Relaxed structures: SnGeSe4

In SnGeSe4, every Se atom was replaced by S or Te. Each began in the structure of SnGeSe4, and the atoms and the lattice relaxed within its symmetry.

SnGeSe4 (P-3m1), relaxed in rev-vdW-DF2 (VASP):
{"group": "P-3m1", "cell": {"a": 3.758, "c": 11.988}, "sites": [["Ge", "1a", 0, 0, 0], ["Se", "2d", "1/3", "2/3", 0.3633], ["Se", "2d", "1/3", "2/3", 0.8761], ["Sn", "1b", 0, 0, 0.5]]}

SnGeS4 (P-3m1), relaxed in rev-vdW-DF2 (VASP):
{"group": "P-3m1", "cell": {"a": 3.562, "c": 11.668}, "sites": [["Ge", "1a", 0, 0, 0], ["S", "2d", "1/3", "2/3", 0.3693], ["S", "2d", "1/3", "2/3", 0.8828], ["Sn", "1b", 0, 0, 0.5]]}

SnGeS4 (P-3m1), relaxed in LDA (CP2K):
{"group": "P-3m1", "cell": {"a": 3.509, "c": 11.215}, "sites": [["Ge", "1a", 0, 0, 0], ["S", "2d", "1/3", "2/3", 0.3661], ["S", "2d", "1/3", "2/3", 0.8798], ["Sn", "1b", 0, 0, 0.5]]}

SnGeTe4 (P-3m1), relaxed in rev-vdW-DF2 (VASP):
{"group": "P-3m1", "cell": {"a": 4.333, "c": 10.924}, "sites": [["Ge", "1a", 0, 0, 0], ["Sn", "1b", 0, 0, 0.5], ["Te", "2d", "1/3", "2/3", 0.3378], ["Te", "2d", "1/3", "2/3", 0.8572]]}

SnGeTe4 (P-3m1), relaxed in LDA (CP2K):
{"group": "P-3m1", "cell": {"a": 4.233, "c": 10.942}, "sites": [["Ge", "1a", 0, 0, 0], ["Sn", "1b", 0, 0, 0.5], ["Te", "2d", "1/3", "2/3", 0.34], ["Te", "2d", "1/3", "2/3", 0.8572]]}

SnGeS4 (P-3m1), held on the lattice of SnGeSe4, relaxed in rev-vdW-DF2 (VASP):
{"group": "P-3m1", "cell": {"a": 3.758, "c": 11.988}, "sites": [["Ge", "1a", 0, 0, 0], ["S", "2d", "1/3", "2/3", 0.3776], ["S", "2d", "1/3", "2/3", 0.8898], ["Sn", "1b", 0, 0, 0.5]]}

SnGeS4 (P-3m1), held on the lattice of SnGeSe4, relaxed in LDA (CP2K):
{"group": "P-3m1", "cell": {"a": 3.703, "c": 11.579}, "sites": [["Ge", "1a", 0, 0, 0], ["S", "2d", "1/3", "2/3", 0.3749], ["S", "2d", "1/3", "2/3", 0.8873], ["Sn", "1b", 0, 0, 0.5]]}
